Relaxed structures: SnGe3

The amount of In in SnGe3 was varied, by putting it in place of one Sn atom in cells of 32 and 16 atoms. In each cell the atoms and the lattice relaxed.

SnGe3 (P-6m2), relaxed in LDA (VASP):
{"group": "P-6m2", "cell": {"a": 4.149, "c": 13.605}, "sites": [["Ge", "2g", 0, 0, 0.1467], ["Ge", "2g", 0, 0, 0.3261], ["Ge", "2h", "1/3", "2/3", 0.0912], ["Sn", "2i", "2/3", "1/3", 0.3968]]}

In substituting for Sn in SnGe3 (P-6m2), 12.5% In, relaxed in r2SCAN (VASP):
{"group": "P3m1", "cell": {"a": 8.332, "c": 13.727}, "sites": [["Ge", "1b", "1/3", "2/3", 0.0897], ["Ge", "1b", "1/3", "2/3", 0.9096], ["Ge", "1c", "2/3", "1/3", 0.1476], ["Ge", "1c", "2/3", "1/3", 0.3266], ["Ge", "1c", "2/3", "1/3", 0.6736], ["Ge", "1c", "2/3", "1/3", 0.8526], ["Ge", "3d", 0.1643, 0.3286, 0.3242], ["Ge", "3d", 0.1659, 0.3318, 0.6758], ["Ge", "3d", 0.167, 0.334, 0.8538], ["Ge", "3d", 0.1673, 0.3346, 0.1468], ["Ge", "3d", 0.3336, 0.1668, 0.0908], ["Ge", "3d", 0.3337, 0.1669, 0.9093], ["In", "1a", 0, 0, 0.4001], ["Sn", "1a", 0, 0, 0.6022], ["Sn", "3d", 0.0015, 0.5008, 0.6029], ["Sn", "3d", 0.0038, 0.5019, 0.3955]]}

In substituting for Sn in SnGe3 (P-6m2), 12.5% In, relaxed in PBEsol (GPAW):
{"group": "P3m1", "cell": {"a": 8.322, "c": 13.698}, "sites": [["Ge", "1b", "1/3", "2/3", 0.0902], ["Ge", "1b", "1/3", "2/3", 0.9095], ["Ge", "1c", "2/3", "1/3", 0.148], ["Ge", "1c", "2/3", "1/3", 0.3276], ["Ge", "1c", "2/3", "1/3", 0.6727], ["Ge", "1c", "2/3", "1/3", 0.8523], ["Ge", "3d", 0.1636, 0.3273, 0.3249], ["Ge", "3d", 0.1659, 0.3318, 0.6753], ["Ge", "3d", 0.167, 0.3341, 0.854], ["Ge", "3d", 0.1672, 0.3345, 0.1467], ["Ge", "3d", 0.3337, 0.1669, 0.0911], ["Ge", "3d", 0.3339, 0.1669, 0.909], ["In", "1a", 0, 0, 0.4009], ["Sn", "1a", 0, 0, 0.6019], ["Sn", "3d", 0.0017, 0.5009, 0.6023], ["Sn", "3d", 0.0043, 0.5022, 0.3958]]}

In substituting for Sn in SnGe3 (P-6m2), 12.5% In, relaxed in LDA (VASP):
{"group": "P3m1", "cell": {"a": 8.281, "c": 13.637}, "sites": [["Ge", "1b", "1/3", "2/3", 0.0903], ["Ge", "1b", "1/3", "2/3", 0.9096], ["Ge", "1c", "2/3", "1/3", 0.1478], ["Ge", "1c", "2/3", "1/3", 0.3273], ["Ge", "1c", "2/3", "1/3", 0.673], ["Ge", "1c", "2/3", "1/3", 0.8524], ["Ge", "3d", 0.1633, 0.3267, 0.3248], ["Ge", "3d", 0.1659, 0.3318, 0.6756], ["Ge", "3d", 0.167, 0.334, 0.8541], ["Ge", "3d", 0.1672, 0.3344, 0.1467], ["Ge", "3d", 0.3336, 0.1668, 0.0911], ["Ge", "3d", 0.3338, 0.1669, 0.9091], ["In", "1a", 0, 0, 0.4006], ["Sn", "1a", 0, 0, 0.6015], ["Sn", "3d", 0.0017, 0.5009, 0.6021], ["Sn", "3d", 0.0044, 0.5022, 0.3955]]}

In substituting for Sn in SnGe3 (P-6m2), 25% In, relaxed in r2SCAN (VASP):
16
Lattice="-2.0717 3.5883 0 -2.0717 -3.5883 0 0 0 27.68" pbc="T T T"
Ge -2.072 -1.196 1.204
Ge 0 0 2.011
Ge 0 0 4.432
In -2.072 1.196 5.523
Sn -2.072 1.196 8.348
Ge 0 0 9.406
Ge 0 0 11.846
Ge -2.072 -1.196 12.637
Ge -2.072 -1.196 15.122
Ge 0 0 15.898
Ge 0 0 18.346
Sn -2.072 1.196 19.336
Sn -2.072 1.196 22.17
Ge 0 0 23.159
Ge 0 0 25.609
Ge -2.072 -1.196 26.394

In substituting for Sn in SnGe3 (P-6m2), 25% In, relaxed in PBEsol (GPAW):
16
Lattice="-2.0708 3.5868 0 -2.0708 -3.5868 0 0 0 27.6307" pbc="T T T"
Ge -2.071 -1.196 1.209
Ge 0 0 2
Ge 0 0 4.432
In -2.071 1.196 5.502
Sn -2.071 1.196 8.311
Ge 0 0 9.381
Ge 0 0 11.824
Ge -2.071 -1.196 12.609
Ge -2.071 -1.196 15.097
Ge 0 0 15.871
Ge 0 0 18.322
Sn -2.071 1.196 19.315
Sn -2.071 1.196 22.131
Ge 0 0 23.121
Ge 0 0 25.576
Ge -2.071 -1.196 26.345

In substituting for Sn in SnGe3 (P-6m2), 25% In, relaxed in LDA (VASP):
16
Lattice="-2.0605 3.5689 0 -2.0605 -3.5689 0 0 0 27.4929" pbc="T T T"
Ge -2.061 -1.19 1.21
Ge 0 0 1.998
Ge 0 0 4.417
In -2.061 1.19 5.464
Sn -2.061 1.19 8.255
Ge 0 0 9.331
Ge 0 0 11.76
Ge -2.061 -1.19 12.542
Ge -2.061 -1.19 15.018
Ge 0 0 15.788
Ge 0 0 18.225
Sn -2.061 1.19 19.22
Sn -2.061 1.19 22.024
Ge 0 0 23.014
Ge 0 0 25.456
Ge -2.061 -1.19 26.221
